Crystal record: TaSnSi2CGe3 (Cm)

TaSnSi2CGe3 was modelled from Sn2Si2CGe3 (Cm; itself made from SiGe by substitution) by replacing 50% of the Sn by Pb in an ordered pattern, then replacing Pb by Ta.

How was it computed?
Structure relaxed by r2SCAN in our DFT code. Relaxed separately: the hybrid HSE06 (our DFT code) and PBEsol (our DFT code).

Computing times, on virtual CPUs of a shared AMD EPYC server
Method | k-points | One run
r2SCAN (our DFT code) | 9×9×5 | 2.7 min on 1 CPU
PBEsol (our DFT code) | 9×9×5 | 1.8 min on 1 CPU
r2SCAN+rVV10 (VASP) | 9×9×5 | not given
mBEEF (VASP) | 9×9×5 | not given
HISS (our DFT code) | 7×7×4 | 1.7 min on 4 CPUs
HSE06 (our DFT code) | 7×7×4 | 97 s on 4 CPUs
One run is the wall time to compute the 8-atom cell from scratch, at fixed geometry with those k-points, plus any analysis of its bands, orbitals and charges, which differs between methods.

A machine-learned potential finds that this structure, once disturbed, distorts and gains at least 8 meV per atom. The formation energy's elemental references include diamond-cubic C. HSE06 tends to make a metal's bands too wide and its moments too large, so a GGA is often nearer to measurement. The density of states is a broadened average over interpolated bands, and can be 20% or more from the value at the Fermi level itself.

Where are the atoms?
data_TaSnSi2CGe3
_symmetry_space_group_name_H-M 'Cm'
_symmetry_Int_Tables_number 8
_cell_length_a 12.766
_cell_length_b 3.836
_cell_length_c 6.939
_cell_angle_alpha 90
_cell_angle_beta 100.87
_cell_angle_gamma 90
loop_
_atom_site_label
_atom_site_fract_x
_atom_site_fract_y
_atom_site_fract_z
C1 0.6932 0 0.5176
Si1 0.9888 0 0.0146
Si2 0.7415 0 0.2788
Ge1 0.9315 0 0.3187
Ge2 0.447 0 0.8149
Ge3 0.1795 0 0.0815
Ta1 0.5354 0 0.5123
Sn1 0.2329 0 0.7115

What does the calculation predict?
Formation energy (eV/atom): r2SCAN gives 0.375, HSE06 gives 0.423, PBEsol gives 0.400
Volume per atom (Å³): r2SCAN gives 20.86, HSE06 gives 20.83, PBEsol gives 20.62
Bulk modulus (GPa): PBEsol gives 80
Density of states at E_F (states/eV per atom): r2SCAN gives 0.29, HSE06 gives 0.25, PBEsol gives 0.32

It has no band gap in r2SCAN. It has none in HISS or HSE06 either.

What is known of its stability?
At 0 K, r2SCAN finds no imaginary vibration at the zone centre, though the machine-learned potential PET-MAD-S 1.6 finds it unstable, with imaginary vibration in a supercell of 64 atoms (down to 38i cm⁻¹). In r2SCAN it is unstable against its elements.